Relaxed structures: W4Se5Te3

In W4Se5Te3, every W atom was replaced by Nb, Mo, Sn or Re. Each began in the structure of W4Se5Te3, and the atoms and the lattice relaxed within its symmetry.

Nb4Se5Te3 (P3m1), relaxed in PBE+D3(BJ) (VASP):
{"group": "P3m1", "cell": {"a": 3.483, "c": 25.923}, "sites": [["Nb", "1a", 0, 0, 0.3671], ["Nb", "1a", 0, 0, 0.8887], ["Nb", "1b", "1/3", "2/3", 0.1267], ["Nb", "1b", "1/3", "2/3", 0.6218], ["Se", "1a", 0, 0, 0.0626], ["Se", "1a", 0, 0, 0.1906], ["Se", "1b", "1/3", "2/3", 0.3032], ["Se", "1b", "1/3", "2/3", 0.4312], ["Se", "1b", "1/3", "2/3", 0.9511], ["Te", "1a", 0, 0, 0.5476], ["Te", "1a", 0, 0, 0.6954], ["Te", "1b", "1/3", "2/3", 0.8141]]}

Mo4Se5Te3 (P3m1), relaxed in PBE+D3(BJ) (VASP):
{"group": "P3m1", "cell": {"a": 3.357, "c": 26.196}, "sites": [["Mo", "1a", 0, 0, 0.3677], ["Mo", "1a", 0, 0, 0.8877], ["Mo", "1b", "1/3", "2/3", 0.1272], ["Mo", "1b", "1/3", "2/3", 0.6207], ["Se", "1a", 0, 0, 0.0643], ["Se", "1a", 0, 0, 0.1901], ["Se", "1b", "1/3", "2/3", 0.3048], ["Se", "1b", "1/3", "2/3", 0.4307], ["Se", "1b", "1/3", "2/3", 0.95], ["Te", "1a", 0, 0, 0.5491], ["Te", "1a", 0, 0, 0.6922], ["Te", "1b", "1/3", "2/3", 0.8156]]}

Sn4Se5Te3 (P3m1), unstable to distortion according to a learned potential, relaxed in PBE+D3(BJ) (VASP):
{"group": "P3m1", "cell": {"a": 3.926, "c": 23.918}, "sites": [["Se", "1a", 0, 0, 0.0581], ["Se", "1a", 0, 0, 0.2024], ["Se", "1b", "1/3", "2/3", 0.294], ["Se", "1b", "1/3", "2/3", 0.4396], ["Se", "1b", "1/3", "2/3", 0.9581], ["Sn", "1a", 0, 0, 0.3656], ["Sn", "1a", 0, 0, 0.8908], ["Sn", "1b", "1/3", "2/3", 0.1295], ["Sn", "1b", "1/3", "2/3", 0.6174], ["Te", "1a", 0, 0, 0.5388], ["Te", "1a", 0, 0, 0.7063], ["Te", "1b", "1/3", "2/3", 0.7993]]}

Re4Se5Te3 (P3m1), spin-polarized, unstable to distortion according to a learned potential, relaxed in PBE+D3(BJ) (VASP):
{"group": "P3m1", "cell": {"a": 3.34, "c": 25.922}, "sites": [["Re", "1a", 0, 0, 0.366], ["Re", "1a", 0, 0, 0.8911], ["Re", "1b", "1/3", "2/3", 0.129], ["Re", "1b", "1/3", "2/3", 0.6185], ["Se", "1a", 0, 0, 0.0666], ["Se", "1a", 0, 0, 0.192], ["Se", "1b", "1/3", "2/3", 0.3032], ["Se", "1b", "1/3", "2/3", 0.4286], ["Se", "1b", "1/3", "2/3", 0.9525], ["Te", "1a", 0, 0, 0.545], ["Te", "1a", 0, 0, 0.6919], ["Te", "1b", "1/3", "2/3", 0.8154]]}

Re4Se5Te3 (P3m1), held on the lattice of W4Se5Te3, spin-polarized, relaxed in PBE+D3(BJ) (VASP):
{"group": "P3m1", "cell": {"a": 3.359, "c": 26.319}, "sites": [["Re", "1a", 0, 0, 0.3665], ["Re", "1a", 0, 0, 0.8906], ["Re", "1b", "1/3", "2/3", 0.129], ["Re", "1b", "1/3", "2/3", 0.6186], ["Se", "1a", 0, 0, 0.0679], ["Se", "1a", 0, 0, 0.1904], ["Se", "1b", "1/3", "2/3", 0.3052], ["Se", "1b", "1/3", "2/3", 0.4279], ["Se", "1b", "1/3", "2/3", 0.9507], ["Te", "1a", 0, 0, 0.5465], ["Te", "1a", 0, 0, 0.6905], ["Te", "1b", "1/3", "2/3", 0.8161]]}
